Orthorhombic In4Al2B2SbAs7 from first principles

This crystal was derived from In2AlBSb4 (Pmm2; itself made from InAlSb2 by substitution) by replacing 87.5% of the Sb by As in an ordered pattern.

Method
VASP relaxed the cell in r2SCAN, with PBE PAW potentials (B, Al, As, In_d, Sb), a 520 eV cutoff, Gaussian smearing of 0.02 eV. That geometry also served for the hybrid HSE06 (VASP). A copy was also relaxed with LDA (GPAW).

Computing times, on virtual CPUs of a shared server
Method | k-points | One run
r2SCAN (VASP) | 4×4×3 | not given
LDA (GPAW) | 4×4×3 | 3.7 min on 4 CPUs
HSE06 (VASP) | 2×2×2 | not given
One run is the wall time to compute the 16-atom cell from scratch, at fixed geometry with those k-points, plus any analysis of its bands, orbitals and charges, which differs between methods.

Properties
Property | Method and value
Band gap (eV) | r2SCAN gives 0.47, HSE06 gives 0.90, LDA gives 0.23
Formation energy (eV/atom) | r2SCAN gives −0.175, LDA gives −0.049
Volume per atom (Å³) | r2SCAN gives 23.58, LDA gives 22.62
Harmonic-mean electron mass (m_e) | r2SCAN gives 0.066

In r2SCAN the gap is direct in this ordered cell; the valence edge is mainly As p and Sb p; the conduction edge is mainly As s, B s and In s.

Stability
At 0 K, the machine-learned potential MACE-MPA-0 finds no imaginary vibration at the zone centre. Its r2SCAN energy of mixing from In2AlBSb4 and In2AlBAs4 in the Pmm2 structure is −9 meV/atom.

Structure
data_In4Al2B2SbAs7
_symmetry_space_group_name_H-M 'Amm2'
_symmetry_Int_Tables_number 38
_cell_length_a 8.02
_cell_length_b 8.022
_cell_length_c 11.727
_cell_angle_alpha 90
_cell_angle_beta 90
_cell_angle_gamma 90
loop_
_atom_site_label
_atom_site_fract_x
_atom_site_fract_y
_atom_site_fract_z
B1 0.5 0.2626 0.2391
Al1 0 0.2496 0.2555
In1 0.27 0 0.9991
In2 0.2574 0 0.5047
As1 0 0 0.8751
As2 0 0 0.3731
As3 0.2733 0.2503 0.1442
As4 0.5 0 0.8377
Sb1 0.5 0 0.3405